AlGaTe5 (Cmc21)

AlGaTe5 was built from In2Te5 (Cc) by replacing In by Ga, then replacing 50% of the Ga by Al in an ordered pattern.

Method
r2SCAN+rVV10: meta-GGA DFT (VASP), gave the structure
G0W0@r2SCAN: many-body GW (VASP), at the r2SCAN+rVV10 geometry

Computing times, on virtual CPUs of a shared Intel Xeon server
Method | k-points | One run
r2SCAN+rVV10 (VASP) | 6×6×2 | not given
SCAN (GPAW) | 6×6×2 | 6.1 min on 6 CPUs
TM (VASP) | 6×6×2 | not given
r2SCANh (VASP) | 4×4×1 | not given
HSE06 (VASP) | 4×4×1 | not given
G0W0@r2SCAN (VASP) | 4×4×1 | not given
evGW0@r2SCAN (VASP) | 2×2×1 | not given
One run is the wall time to compute the 14-atom cell from scratch, at fixed geometry with those k-points, plus any analysis of its bands, orbitals and charges, which differs between methods.

The G0W0@r2SCAN k-mesh misses a band edge, which was reached by a step of 0.23 eV along the r2SCAN+rVV10 bands. Spin-orbit coupling is left out of the properties listed below, though the crystal holds Te.

Structure
The crystal is orthorhombic (Cmc21). Its primitive cell in extended XYZ format, in Å:
14
Lattice="-4.1718 0 -0.0208 -2.0859 8.0347 -0.0104 0.0681 0 -13.6436" pbc="T T T"
Ga -2.016 7.988 -13.607
Ga -4.136 0.047 -6.795
Al -4.112 6.214 -11.538
Al -2.06 1.821 -4.706
Te -4.149 0.251 -4.11
Te -2.029 7.784 -10.921
Te -4.141 4.92 -5.679
Te -2.021 3.115 -12.491
Te -2.045 5.688 -7.72
Te -4.165 2.346 -0.909
Te -2.066 4.165 -3.622
Te -4.117 3.87 -10.455
Te -2.047 1.634 -7.383
Te -4.167 6.401 -0.571

Properties
Band gap (eV): r2SCAN+rVV10 gives 1.02, G0W0@r2SCAN gives 1.39
Formation energy (eV/atom): r2SCAN+rVV10 gives −0.328
Volume per atom (Å³): r2SCAN+rVV10 gives 32.67
Harmonic-mean electron mass (m_e): r2SCAN+rVV10 gives 0.280

In r2SCAN+rVV10 the gap is indirect; the valence edge is mainly Te p; the conduction edge is mainly Te p and Ga s. The self-consistent evGW0@r2SCAN in the program VASP gives a band gap of 1.44 eV.